Relaxed structures: WMo3Se4Te4

One point defect at a time was put into WMo3Se4Te4: Te vacancy (site 2 of 4); Te vacancy (site 3 of 4). The perfect cell has 24 atoms. Its lattice was held, and the atoms relaxed.

A neutral Te vacancy (site 2 of 4) in WMo3Se4Te4 (Pm), 24-atom cell, relaxed in rev-vdW-DF2 (VASP):
23
Lattice="-5.9166 3.4194 0.0008 5.9166 3.4194 -0.0008 0.002 -3.4194 -13.6348" pbc="T T T"
Te 0.982 -1.708 -11.93
Te -1.972 0 -11.933
Te 3.946 0 -11.925
Te 0.982 1.708 -11.93
Mo -3.948 0 -10.062
Mo 1.966 0 -10.056
W -0.985 -1.706 -10.041
W -0.985 1.706 -10.041
Se -1.979 0 -8.415
Se -4.932 1.704 -8.426
Se 0.985 1.715 -8.427
Se -1.97 3.419 -8.421
Te 1.983 0 -5.314
Se -0.99 1.721 -5.155
Se 4.926 1.698 -5.155
Mo 0.958 1.792 -3.5
Mo -1.909 3.419 -3.494
Mo 3.947 3.419 -3.504
Mo 0.958 5.046 -3.5
Se -0.966 1.672 -1.857
Se -0.966 5.167 -1.857
Te -3.975 3.419 -1.703
Te 1.996 3.419 -1.633

A neutral Te vacancy (site 3 of 4) in WMo3Se4Te4 (Pm), 24-atom cell, relaxed in rev-vdW-DF2 (VASP):
23
Lattice="-5.9166 3.4194 0.0008 5.9166 3.4194 -0.0008 0.002 -3.4194 -13.6348" pbc="T T T"
Te -1.926 0.004 -11.962
Te 3.991 -0.004 -11.962
Te 1.011 1.71 -11.965
W -0.839 -1.71 -10.09
Mo 1.945 -0.093 -10.101
Mo -3.972 0.092 -10.1
W -0.942 1.71 -10.08
Se -1.957 -0.04 -8.497
Se 1.065 1.71 -8.503
Se -1.957 3.46 -8.497
Se -4.9 1.71 -8.398
Te 1.952 0 -5.287
Te 1.952 3.42 -5.287
Se -1.03 1.71 -5.122
Se 4.894 1.71 -5.117
Mo 0.892 1.71 -3.461
Mo -1.944 3.42 -3.45
Mo 3.972 3.419 -3.451
Mo 0.898 5.129 -3.451
Se -1.024 1.71 -1.79
Se -1.022 5.129 -1.788
Te -3.972 3.428 -1.623
Te 1.945 3.411 -1.624
